Relaxed structures: RuCo

The amount of Fe in RuCo was varied, by putting it in place of one Co atom (site 1 of 4) in cells of 32 and 8 atoms. In each cell the atoms and the lattice relaxed.

RuCo (P3m1), spin-polarized, relaxed in PBEsol (our DFT code):
{"group": "P3m1", "cell": {"a": 2.614, "c": 16.136}, "sites": [["Co", "1a", 0, 0, 0.1848], ["Co", "1a", 0, 0, 0.6862], ["Co", "1a", 0, 0, 0.9356], ["Co", "1c", "2/3", "1/3", 0.5686], ["Ru", "1a", 0, 0, 0.4425], ["Ru", "1c", "2/3", "1/3", 0.0602], ["Ru", "1c", "2/3", "1/3", 0.311], ["Ru", "1c", "2/3", "1/3", 0.811]]}

RuCo (P3m1), spin-polarized, relaxed in PBE (VASP):
{"group": "P3m1", "cell": {"a": 2.642, "c": 16.334}, "sites": [["Co", "1a", 0, 0, 0.185], ["Co", "1a", 0, 0, 0.6863], ["Co", "1a", 0, 0, 0.9358], ["Co", "1c", "2/3", "1/3", 0.5683], ["Ru", "1a", 0, 0, 0.4416], ["Ru", "1c", "2/3", "1/3", 0.0604], ["Ru", "1c", "2/3", "1/3", 0.3115], ["Ru", "1c", "2/3", "1/3", 0.8113]]}

RuCo (P3m1), spin-polarized, relaxed in r2SCAN (VASP) (doubtful):
{"group": "P3m1", "cell": {"a": 2.637, "c": 16.36}, "sites": [["Co", "1a", 0, 0, 0.1853], ["Co", "1a", 0, 0, 0.6849], ["Co", "1a", 0, 0, 0.9361], ["Co", "1c", "2/3", "1/3", 0.5689], ["Ru", "1a", 0, 0, 0.4407], ["Ru", "1c", "2/3", "1/3", 0.0603], ["Ru", "1c", "2/3", "1/3", 0.3119], ["Ru", "1c", "2/3", "1/3", 0.8119]]}

Fe substituting for Co (site 1 of 4) in RuCo (P3m1), 6.25% Fe, spin-polarized, relaxed in PBEsol (our DFT code):
{"group": "P3m1", "cell": {"a": 5.232, "c": 16.129}, "sites": [["Co", "1a", 0, 0, 0.6862], ["Co", "1a", 0, 0, 0.9358], ["Co", "1b", "1/3", "2/3", 0.5687], ["Co", "3d", 0.0001, 0.5, 0.6863], ["Co", "3d", 0.0013, 0.5006, 0.9353], ["Co", "3d", 0.002, 0.501, 0.1848], ["Co", "3d", 0.3328, 0.1664, 0.5686], ["Fe", "1a", 0, 0, 0.1846], ["Ru", "1a", 0, 0, 0.4421], ["Ru", "1b", "1/3", "2/3", 0.0603], ["Ru", "1b", "1/3", "2/3", 0.311], ["Ru", "1b", "1/3", "2/3", 0.8108], ["Ru", "3d", 0.0004, 0.5002, 0.4428], ["Ru", "3d", 0.3332, 0.1666, 0.811], ["Ru", "3d", 0.3343, 0.1672, 0.311], ["Ru", "3d", 0.3344, 0.1672, 0.0603]]}

Fe substituting for Co (site 1 of 4) in RuCo (P3m1), 25% Fe, spin-polarized, relaxed in PBEsol (our DFT code):
8
Lattice="2.6103 0 0 -1.3052 2.2606 0 0 0 16.1331" pbc="T T T"
Ru 0 1.507 1.005
Fe 1.305 0.754 2.985
Ru 0 1.507 4.987
Ru 1.305 0.754 7.139
Co 0 1.507 9.171
Co 1.305 0.754 11.068
Ru 0 1.507 13.084
Co 1.305 0.754 15.094

Fe substituting for Co (site 1 of 4) in RuCo (P3m1), 25% Fe, spin-polarized, relaxed in PBE (VASP) (doubtful):
8
Lattice="2.6383 0 0 -1.3192 2.2849 0 0 0 16.3239" pbc="T T T"
Ru 0 1.523 1.023
Fe 1.319 0.762 3.02
Ru 0 1.523 5.051
Ru 1.319 0.762 7.208
Co 0 1.523 9.273
Co 1.319 0.762 11.2
Ru 0 1.523 13.242
Co 1.319 0.762 15.277

Fe substituting for Co (site 1 of 4) in RuCo (P3m1), 25% Fe, spin-polarized, relaxed in r2SCAN (VASP) (doubtful):
8
Lattice="2.6416 0 0 -1.3208 2.2877 0 0 0 16.5234" pbc="T T T"
Ru 0 1.525 0.93
Fe 1.321 0.763 3.064
Ru 0 1.525 5.224
Ru 1.321 0.763 7.329
Co 0 1.525 9.418
Co 1.321 0.763 11.315
Ru 0 1.525 13.398
Co 1.321 0.763 15.415
